Relaxed structures: GeSi5

One point defect at a time was put into GeSi5: Si vacancy (site 5 of 5); Si-on-Ge antisite; O interstitial. The perfect cell has 48 atoms. Its lattice was held, and the atoms relaxed.

GeSi5 (P-6m2), relaxed in HSE06:
{"group": "P-6m2", "cell": {"a": 3.857, "c": 19.115}, "sites": [["Ge", "2g", 0, 0, 0.2707], ["Si", "2g", 0, 0, 0.062], ["Si", "2g", 0, 0, 0.397], ["Si", "2h", "1/3", "2/3", 0.1032], ["Si", "2h", "1/3", "2/3", 0.2269], ["Si", "2h", "1/3", "2/3", 0.4379]]}

GeSi5 (P-6m2), relaxed in PBEsol:
{"group": "P-6m2", "cell": {"a": 3.85, "c": 19.088}, "sites": [["Ge", "2g", 0, 0, 0.2707], ["Si", "2g", 0, 0, 0.062], ["Si", "2g", 0, 0, 0.397], ["Si", "2h", "1/3", "2/3", 0.1032], ["Si", "2h", "1/3", "2/3", 0.2269], ["Si", "2h", "1/3", "2/3", 0.4379]]}

A neutral Si vacancy (site 5 of 5) in GeSi5 (P-6m2), 48-atom cell, relaxed in HSE06 (doubtful: the cell, or its vacuum, may be too small for this result):
47
Lattice="7.7133 0 0 -3.8567 6.6799 0 0 0 19.1153" pbc="T T T"
Si 1.86 3.297 1.161
Si 5.729 3.303 1.203
Si 3.799 6.646 1.203
Si -0.024 6.663 1.166
Si -1.957 5.547 1.92
Si -0.06 2.189 2.017
Si 3.767 2.203 1.992
Si 1.866 5.496 1.992
Si -1.979 5.534 4.266
Si -0.127 2.15 4.416
Si 3.67 2.204 4.383
Si 1.818 5.413 4.383
Ge 5.634 3.318 5.107
Ge 3.765 6.556 5.107
Ge -0.059 6.643 5.154
Ge 1.727 3.221 5.456
Si 5.066 3.762 7.362
Si 3.865 5.842 7.362
Si 3.897 0.02 7.557
Si 1.554 3.121 8.093
Si 3.714 2.205 8.45
Si 1.841 5.45 8.45
Si -1.81 5.632 8.461
Si 0.346 2.423 10.39
Si 4.06 2.296 10.768
Si -1.78 5.649 10.782
Si 2.093 5.703 10.768
Si 0.179 0.211 11.38
Si -1.653 3.385 11.38
Si 2.149 3.464 11.527
Si 4.003 0.082 11.56
Ge 0.098 0.097 13.843
Ge -1.793 3.372 13.843
Ge 2.026 3.394 13.934
Ge 3.939 0.045 13.958
Si 3.969 2.284 14.735
Si -1.868 5.598 14.723
Si 2.037 5.631 14.735
Si 0.095 2.279 14.77
Si 0.022 2.236 17.133
Si 3.892 2.247 17.11
Si -1.913 5.573 17.116
Si 1.967 5.583 17.11
Si 0.015 0.009 17.933
Si 3.882 0.012 17.889
Si -1.91 3.344 17.933
Si 1.948 3.348 17.901

A neutral Si vacancy (site 5 of 5) in GeSi5 (P-6m2), 48-atom cell, relaxed in PBEsol (doubtful: the cell, or its vacuum, may be too small for this result):
47
Lattice="7.7004 0 0 -3.8502 6.6688 0 0 0 19.088" pbc="T T T"
Si 1.854 3.291 1.153
Si 5.717 3.294 1.205
Si 3.788 6.635 1.205
Si -0.025 6.652 1.164
Si -1.956 5.537 1.916
Si -0.059 2.186 2.017
Si 3.758 2.199 1.991
Si 1.86 5.485 1.991
Si -1.97 5.528 4.262
Si -0.116 2.153 4.411
Si 3.661 2.209 4.379
Si 1.821 5.396 4.379
Ge 5.629 3.313 5.099
Ge 3.761 6.549 5.099
Ge -0.05 6.637 5.14
Ge 1.732 3.22 5.47
Si 5.064 3.75 7.357
Si 3.857 5.84 7.357
Si 3.895 0.023 7.537
Si 1.532 3.105 8.087
Si 3.7 2.2 8.438
Si 1.832 5.435 8.438
Si -1.8 5.627 8.458
Si 0.347 2.42 10.356
Si 4.058 2.293 10.754
Si -1.776 5.641 10.779
Si 2.092 5.698 10.754
Si 0.18 0.224 11.36
Si -1.638 3.374 11.36
Si 3.999 0.083 11.549
Si 2.146 3.459 11.507
Ge 0.094 0.096 13.816
Ge -1.792 3.364 13.816
Ge 3.928 0.042 13.943
Ge 2.018 3.385 13.912
Si 3.961 2.281 14.711
Si -1.872 5.585 14.699
Si 2.033 5.62 14.711
Si 0.091 2.273 14.751
Si 0.019 2.231 17.11
Si 3.885 2.244 17.081
Si -1.913 5.561 17.09
Si 1.963 5.573 17.081
Si 0.014 0.008 17.91
Si 3.875 0.011 17.859
Si -1.909 3.338 17.91
Si 1.944 3.343 17.871

A neutral Si vacancy (site 5 of 5) in GeSi5 (P-6m2), 48-atom cell, relaxed in r2SCAN (doubtful: the cell, or its vacuum, may be too small for this result):
47
Lattice="7.7126 0 0 -3.8563 6.6793 0 0 0 19.1338" pbc="T T T"
Si 1.86 3.298 1.164
Si 5.73 3.303 1.201
Si 3.8 6.646 1.201
Si -0.025 6.662 1.167
Si -1.957 5.546 1.926
Si -0.061 2.188 2.02
Si 3.769 2.203 1.994
Si 1.867 5.498 1.994
Si -1.977 5.535 4.273
Si -0.128 2.149 4.419
Si 3.676 2.203 4.386
Si 1.82 5.417 4.386
Ge 5.636 3.32 5.117
Ge 3.767 6.556 5.117
Ge -0.056 6.644 5.16
Ge 1.728 3.221 5.444
Si 5.08 3.765 7.374
Si 3.875 5.853 7.374
Si 3.906 0.026 7.561
Si 1.554 3.121 8.083
Si 3.719 2.211 8.455
Si 1.848 5.451 8.455
Si -1.8 5.637 8.471
Si 0.333 2.416 10.412
Si 4.052 2.295 10.778
Si -1.783 5.647 10.794
Si 2.087 5.697 10.778
Si 0.173 0.204 11.399
Si -1.662 3.383 11.399
Si 2.139 3.459 11.542
Si 4 0.08 11.573
Ge 0.096 0.093 13.86
Ge -1.797 3.372 13.86
Ge 2.024 3.392 13.947
Ge 3.938 0.044 13.969
Si -1.867 5.598 14.736
Si 0.093 2.277 14.781
Si 3.965 2.282 14.75
Si 2.033 5.628 14.75
Si 0.021 2.236 17.145
Si 3.89 2.246 17.125
Si -1.913 5.572 17.129
Si 1.965 5.581 17.125
Si 0.015 0.009 17.948
Si 3.881 0.011 17.907
Si -1.911 3.344 17.948
Si 1.947 3.347 17.921

A neutral Si-on-Ge antisite in GeSi5 (P-6m2), 48-atom cell, relaxed in HSE06:
{"group": "P3m1", "cell": {"a": 7.713, "c": 19.115}, "sites": [["Ge", "1a", 0, 0, 0.2706], ["Ge", "3d", 0, 0.5, 0.2708], ["Ge", "3d", 0.5, 0.0001, 0.7293], ["Si", "1a", 0, 0, 0.0621], ["Si", "1a", 0, 0, 0.397], ["Si", "1a", 0, 0, 0.605], ["Si", "1a", 0, 0, 0.7296], ["Si", "1a", 0, 0, 0.9381], ["Si", "1c", "2/3", "1/3", 0.103], ["Si", "1c", "2/3", "1/3", 0.2269], ["Si", "1c", "2/3", "1/3", 0.438], ["Si", "1c", "2/3", "1/3", 0.5621], ["Si", "1c", "2/3", "1/3", 0.773], ["Si", "1c", "2/3", "1/3", 0.8966], ["Si", "3d", 0.0001, 0.5, 0.0618], ["Si", "3d", 0.0001, 0.5001, 0.3973], ["Si", "3d", 0.0002, 0.5001, 0.9376], ["Si", "3d", 0.1647, 0.3295, 0.7725], ["Si", "3d", 0.1663, 0.3326, 0.5625], ["Si", "3d", 0.1664, 0.3327, 0.8964], ["Si", "3d", 0.1664, 0.3329, 0.4383], ["Si", "3d", 0.1667, 0.3335, 0.2269], ["Si", "3d", 0.1668, 0.3335, 0.1031], ["Si", "3d", 0.5, 0, 0.603]]}

A neutral Si-on-Ge antisite in GeSi5 (P-6m2), 48-atom cell, relaxed in PBEsol:
{"group": "P3m1", "cell": {"a": 7.7, "c": 19.088}, "sites": [["Ge", "1a", 0, 0, 0.2706], ["Ge", "3d", 0.5, 0, 0.2709], ["Ge", "3d", 0.5001, 0.0001, 0.7292], ["Si", "1a", 0, 0, 0.0621], ["Si", "1a", 0, 0, 0.3969], ["Si", "1a", 0, 0, 0.605], ["Si", "1a", 0, 0, 0.7296], ["Si", "1a", 0, 0, 0.9381], ["Si", "1c", "2/3", "1/3", 0.103], ["Si", "1c", "2/3", "1/3", 0.2269], ["Si", "1c", "2/3", "1/3", 0.438], ["Si", "1c", "2/3", "1/3", 0.5622], ["Si", "1c", "2/3", "1/3", 0.7729], ["Si", "1c", "2/3", "1/3", 0.8966], ["Si", "3d", 0.0001, 0.5, 0.603], ["Si", "3d", 0.0001, 0.5, 0.0618], ["Si", "3d", 0.0001, 0.5001, 0.3973], ["Si", "3d", 0.0002, 0.5001, 0.9376], ["Si", "3d", 0.1648, 0.3295, 0.7724], ["Si", "3d", 0.1663, 0.3326, 0.5625], ["Si", "3d", 0.1664, 0.3327, 0.8963], ["Si", "3d", 0.1664, 0.3329, 0.4382], ["Si", "3d", 0.1668, 0.3335, 0.1032], ["Si", "3d", 0.1668, 0.3335, 0.2269]]}

A neutral Si-on-Ge antisite in GeSi5 (P-6m2), 48-atom cell, relaxed in r2SCAN:
{"group": "P3m1", "cell": {"a": 7.713, "c": 19.134}, "sites": [["Ge", "1a", 0, 0, 0.2706], ["Ge", "3d", 0, 0.5, 0.2708], ["Ge", "3d", 0.5001, 0.0001, 0.7292], ["Si", "1a", 0, 0, 0.0621], ["Si", "1a", 0, 0, 0.3969], ["Si", "1a", 0, 0, 0.605], ["Si", "1a", 0, 0, 0.7296], ["Si", "1a", 0, 0, 0.9381], ["Si", "1c", "2/3", "1/3", 0.1032], ["Si", "1c", "2/3", "1/3", 0.227], ["Si", "1c", "2/3", "1/3", 0.438], ["Si", "1c", "2/3", "1/3", 0.5621], ["Si", "1c", "2/3", "1/3", 0.7728], ["Si", "1c", "2/3", "1/3", 0.8965], ["Si", "3d", 0, 0.5, 0.6031], ["Si", "3d", 0.0001, 0.5, 0.0618], ["Si", "3d", 0.0001, 0.5001, 0.3971], ["Si", "3d", 0.0002, 0.5001, 0.9376], ["Si", "3d", 0.1649, 0.3297, 0.7724], ["Si", "3d", 0.1663, 0.3327, 0.5625], ["Si", "3d", 0.1664, 0.3328, 0.8963], ["Si", "3d", 0.1665, 0.3329, 0.4382], ["Si", "3d", 0.1667, 0.3335, 0.2271], ["Si", "3d", 0.1667, 0.3335, 0.1033]]}

A neutral O interstitial in GeSi5 (P-6m2), 48-atom cell, relaxed in HSE06:
49
Lattice="7.7133 0 0 -3.8567 6.6799 0 0 0 19.1153" pbc="T T T"
Si 1.914 3.309 1.194
Si 5.764 3.317 1.2
Si -0.016 6.658 1.188
Si 3.837 6.658 1.2
Si -0.019 2.204 1.974
Si 3.84 2.202 1.986
Si 1.908 5.543 1.974
Si -1.943 5.552 1.98
Si -0.024 2.217 4.33
Si 3.844 2.236 4.349
Si -1.934 5.589 4.344
Si 1.904 5.57 4.335
Ge 1.895 3.342 5.149
Ge 3.851 0.018 5.203
Ge -1.932 3.362 5.156
Ge 3.833 6.675 5.18
Si 1.866 3.382 7.547
Si 7.681 0.009 7.598
Si 3.848 0.073 7.629
Si -1.926 3.396 7.56
Si 3.826 2.349 8.305
Si -0.034 2.239 8.368
Si -1.934 5.62 8.368
Si 1.894 5.574 8.396
Si 3.959 2.518 10.644
Si -0.089 2.211 10.742
Si -1.932 5.742 10.731
Si 1.986 5.298 10.756
O 4.561 1.09 11.154
Si -1.879 3.565 11.526
Si 3.769 6.656 11.546
Si 1.926 3.123 11.555
Si 0.107 6.336 11.642
Ge 5.745 3.29 13.93
Ge 1.925 3.242 13.961
Ge -0.032 6.506 14.019
Ge 3.821 6.63 13.961
Si 3.85 2.102 14.753
Si -0.036 2.18 14.784
Si -1.995 5.483 14.836
Si 1.932 5.466 14.823
Si 3.849 2.162 17.129
Si -0.025 2.184 17.152
Si -1.961 5.516 17.184
Si 1.923 5.499 17.176
Si 1.921 3.273 17.939
Si 5.76 3.289 17.948
Si -0.014 6.624 17.935
Si 3.833 6.641 17.953

A neutral O interstitial in GeSi5 (P-6m2), 48-atom cell, relaxed in PBEsol:
49
Lattice="7.7004 0 0 -3.8502 6.6688 0 0 0 19.088" pbc="T T T"
Si 1.911 3.304 1.19
Si 5.752 3.311 1.2
Si -0.018 6.647 1.185
Si 3.83 6.647 1.199
Si -0.02 2.201 1.971
Si 3.832 2.197 1.986
Si -1.941 5.542 1.98
Si 1.903 5.535 1.971
Si -0.029 2.209 4.324
Si 3.839 2.232 4.345
Si -1.929 5.585 4.341
Si 1.897 5.554 4.329
Ge 1.888 3.328 5.142
Ge -1.929 3.359 5.15
Ge 3.849 0.018 5.204
Ge 3.822 6.659 5.175
Si 1.855 3.377 7.536
Si 7.664 0.002 7.588
Si 3.838 0.073 7.626
Si -1.925 3.382 7.55
Si 3.812 2.346 8.298
Si -0.035 2.229 8.358
Si -1.935 5.603 8.354
Si 1.887 5.563 8.39
Si 3.966 2.514 10.634
Si -0.107 2.208 10.728
Si 1.995 5.25 10.74
Si -1.929 5.777 10.708
O 4.629 1.087 11.135
Si 1.921 3.071 11.548
Si -1.868 3.596 11.51
Si 3.746 6.645 11.529
Si 0.124 6.322 11.616
Ge 1.921 3.243 13.944
Ge 5.731 3.288 13.903
Ge 3.813 6.628 13.939
Ge -0.039 6.492 13.988
Si 3.842 2.096 14.725
Si -0.039 2.186 14.763
Si -1.999 5.475 14.814
Si 1.928 5.464 14.801
Si -0.028 2.184 17.127
Si 3.845 2.161 17.098
Si -1.959 5.514 17.16
Si 1.919 5.49 17.151
Si 1.918 3.265 17.911
Si 5.748 3.289 17.923
Si -0.013 6.616 17.908
Si 3.824 6.633 17.927

A neutral O interstitial in GeSi5 (P-6m2), 48-atom cell, relaxed in r2SCAN:
49
Lattice="7.7126 0 0 -3.8563 6.6793 0 0 0 19.1338" pbc="T T T"
Si 1.914 3.309 1.194
Si 5.763 3.316 1.201
Si -0.017 6.657 1.19
Si 3.837 6.657 1.201
Si -0.019 2.203 1.979
Si 3.84 2.202 1.991
Si 1.908 5.543 1.979
Si -1.943 5.551 1.986
Si -0.024 2.217 4.337
Si 1.904 5.569 4.342
Si 3.843 2.237 4.355
Si -1.934 5.588 4.351
Ge 3.851 0.019 5.21
Ge 1.895 3.342 5.156
Ge -1.932 3.361 5.163
Ge 3.832 6.675 5.187
Si 7.68 0.009 7.604
Si 3.848 0.074 7.637
Si -1.926 3.396 7.565
Si 1.866 3.382 7.553
Si 3.826 2.35 8.316
Si -0.034 2.239 8.376
Si -1.934 5.62 8.377
Si 1.894 5.573 8.406
Si 3.958 2.519 10.655
Si -1.931 5.745 10.742
Si -0.091 2.211 10.752
Si 1.987 5.294 10.767
O 4.565 1.091 11.167
Si -1.878 3.568 11.539
Si 1.925 3.118 11.568
Si 3.767 6.655 11.56
Si 0.107 6.334 11.654
Ge 5.745 3.29 13.941
Ge 1.925 3.241 13.973
Ge -0.032 6.505 14.027
Ge 3.82 6.628 13.974
Si 3.85 2.101 14.763
Si -0.036 2.179 14.796
Si -1.994 5.483 14.846
Si 1.931 5.465 14.835
Si 3.849 2.161 17.142
Si -0.025 2.184 17.165
Si -1.961 5.516 17.197
Si 1.922 5.498 17.189
Si 1.92 3.272 17.955
Si 5.759 3.289 17.965
Si -0.014 6.623 17.953
Si 3.832 6.64 17.97
